Computed properties of AsP3Te6 (Pm)

This crystal was built from As2Te3 (R-3m) by replacing 75% of the As by P in an ordered pattern.

Structure relaxed by r2SCAN+D3(BJ) in our DFT code. Relaxed separately: rVV10 (our DFT code) and the hybrid HSE06+D3(BJ) (our DFT code).

Computing times, on virtual CPUs of a shared AMD EPYC server
Method | k-points | One run
r2SCAN+D3(BJ) (our DFT code) | 6×4×3 | 1.9 min on 1 CPU
r2SCAN+D3(BJ) (VASP) | 6×4×3 | not given
rVV10 (our DFT code) | 6×4×3 | 72 s on 1 CPU
rSCAN (GPAW) | 6×4×3 | not given
HSE12s (VASP) | 3×2×2 | not given
HSE06+D3(BJ) (our DFT code) | 4×3×2 | 2.2 min on 1 CPU
One run is the wall time to compute the 10-atom cell from scratch, at fixed geometry with those k-points, plus any analysis of its bands, orbitals and charges, which differs between methods. Semilocal runs correct the energies, forces and stresses of HSE06+D3(BJ) (our DFT code) for a coarse k-mesh, and a single run's time leaves them out.

The formation energy's elemental references include orthorhombic P. HSE06+D3(BJ) (our DFT code): In tests on layered crystals, this functional made a layer's own lattice about 1% too small, and put the layers about 3% too close.

Property | Method and value
Formation energy (eV/atom) | r2SCAN+D3(BJ) gives 0.140, rVV10 gives 0.127, HSE06+D3(BJ) gives 0.130
Volume per atom (Å³) | r2SCAN+D3(BJ) gives 27.18, rVV10 gives 28.71, HSE06+D3(BJ) gives 24.65
Bulk modulus (GPa) | rVV10 gives 30
Shear modulus (GPa) | rVV10 gives 16

It has no band gap in r2SCAN+D3(BJ).

At 0 K, r2SCAN+D3(BJ) finds no imaginary vibration at the zone centre. In r2SCAN+D3(BJ) it is unstable against its elements.

The crystal is monoclinic (Pm). Its primitive cell in JSON:
{"lattice_angstrom": [[-1.97, -3.4121, 0.0], [-5.9964, 3.462, -0.139], [1.8358, -1.0599, -9.9211]], "species": ["P", "P", "P", "As", "Te", "Te", "Te", "Te", "Te", "Te"], "fractional": [[0.5, 0.0917, 0.7744], [0.0, 0.6453, 0.8469], [0.0, 0.4099, 0.2188], [0.5, 0.8639, 0.1607], [0.0, 0.9966, 0.9879], [0.5, 0.5006, 0.004], [0.0, 0.7613, 0.3438], [0.5, 0.2746, 0.3511], [0.0, 0.2247, 0.6431], [0.5, 0.7315, 0.6693]]}